Monoclinic Sb2AlGaN4 from first principles

This crystal was modelled from InGaN2 (Pm; itself made from GaN by substitution) by replacing 50% of the Ga by Al in an ordered pattern, then replacing In by Sb.

PBE: plane-wave DFT (VASP), gave the structure
HSE06@PBE: hybrid DFT (GPAW), at the PBE geometry
SevenNet-l3i5: machine-learned potential, relaxed for itself

Computing times, on virtual CPUs of a shared server
Method | k-points | One run
PBE (VASP) | 5×8×3 | not given
r2SCAN (GPAW) | 5×8×3 | 17 min on 8 CPUs
HSE06@PBE (GPAW) | 3×4×2 | 5.7 min on 6 CPUs
SevenNet-l3i5 | n/a | 1.3 s on 1 CPU
One run is the wall time to compute the 16-atom cell from scratch, at fixed geometry with those k-points, plus any analysis of its bands, orbitals and charges, which differs between methods.

An atom moved by 1.8 Å as the cell relaxed, so its bonds may not be those that it was built with. The cell's proportions changed by 28% as it relaxed. The HSE06@PBE k-mesh misses a band edge, which was reached by a step of 0.17 eV along the PBE bands.

Property | Method and value
Band gap (eV) | PBE gives 0.52, HSE06@PBE gives 1.05
Formation energy (eV/atom) | PBE gives −0.105, SevenNet-l3i5 gives −0.179
Volume per atom (Å³) | PBE gives 15.03, SevenNet-l3i5 gives 14.99
Bulk modulus (GPa) | SevenNet-l3i5 gives 75

In PBE the gap is indirect; the conduction edge is mainly Sb p and N p.

At 0 K, SevenNet-l3i5 finds no imaginary vibration in a supercell of 32 atoms.

Monoclinic, Pm (No. 6), with a = 5.633 Å, b = 3.257 Å, c = 13.174 Å, β = 95.6°
N 1a (0.414, 0, 0.3365), 1b (0.392, 1/2, 0.1397), 1a (0.134, 0, 0.9389), 1b (0.243, 1/2, 0.7403), 1b (0.573, 1/2, 0.5371), 1a (0.949, 0, 0.2009), 1b (0.619, 1/2, 0.9107), 1a (0.742, 0, 0.7283)
Al 1a (0.282, 0, 0.1969), 1b (0.573, 1/2, 0.7605)
Ga 1a (0.101, 0, 0.7788), 1b (0.316, 1/2, 0.9853)
Sb 1b (0.297, 1/2, 0.4218), 1b (0.770, 1/2, 0.2587), 1a (0.800, 0, 0.5703), 1a (0.795, 0, 0.9954)